Computed properties of HfWS5 (I4mm)

HfWS5 was derived from HfWO5 (I4mm; itself made from Ta2O5 by substitution) by replacing O by S.

How was it computed?
PBE: plane-wave DFT (VASP), gave the structure
PET-MAD-S 1.6: machine-learned potential, relaxed for itself

Computing times, on virtual CPUs of a shared server
Method | k-points | One run
PBE (VASP) | 8×8×8 | 4 min on 2 CPUs
PET-MAD-S 1.6 | n/a | under 1 s on 1 CPU
One run is the wall time to compute the 7-atom cell from scratch, at fixed geometry with those k-points, plus any analysis of its bands, orbitals and charges, which differs between methods.

A machine-learned potential finds that this structure, once disturbed, distorts and gains at least 145 meV per atom. The density of states is a broadened average over interpolated bands, and can be 20% or more from the value at the Fermi level itself. The formation energy's elemental references include the S8 molecule.

Where are the atoms?
The crystal is tetragonal (I4mm). Its primitive cell in POSCAR format:
HfWS5
1.0
-3.2544 3.2544 5.7788
3.2544 -3.2544 5.7788
3.2544 3.2544 -5.7788
S Hf W
5 1 1
Direct
0.0084 0.0084 0
0.4911 0.0036 0
0.0036 0.4911 0
0.0036 0.0036 0.5125
0.4911 0.4911 0.4875
0.8016 0.8016 0
0.2004 0.2004 0

What does the calculation predict?
Property | Method and value
Formation energy (eV/atom) | PBE gives −0.464
Volume per atom (Å³) | PBE gives 34.97, PET-MAD-S 1.6 gives 34.07
Density of states at E_F (states/eV per atom) | PBE gives 0.48

It has no band gap in PBE, and the states at the Fermi level are mainly S p and W d.

What is known of its stability?
At 0 K, PET-MAD-S 1.6 finds it unstable, with imaginary vibration at the zone centre (down to 70i cm⁻¹).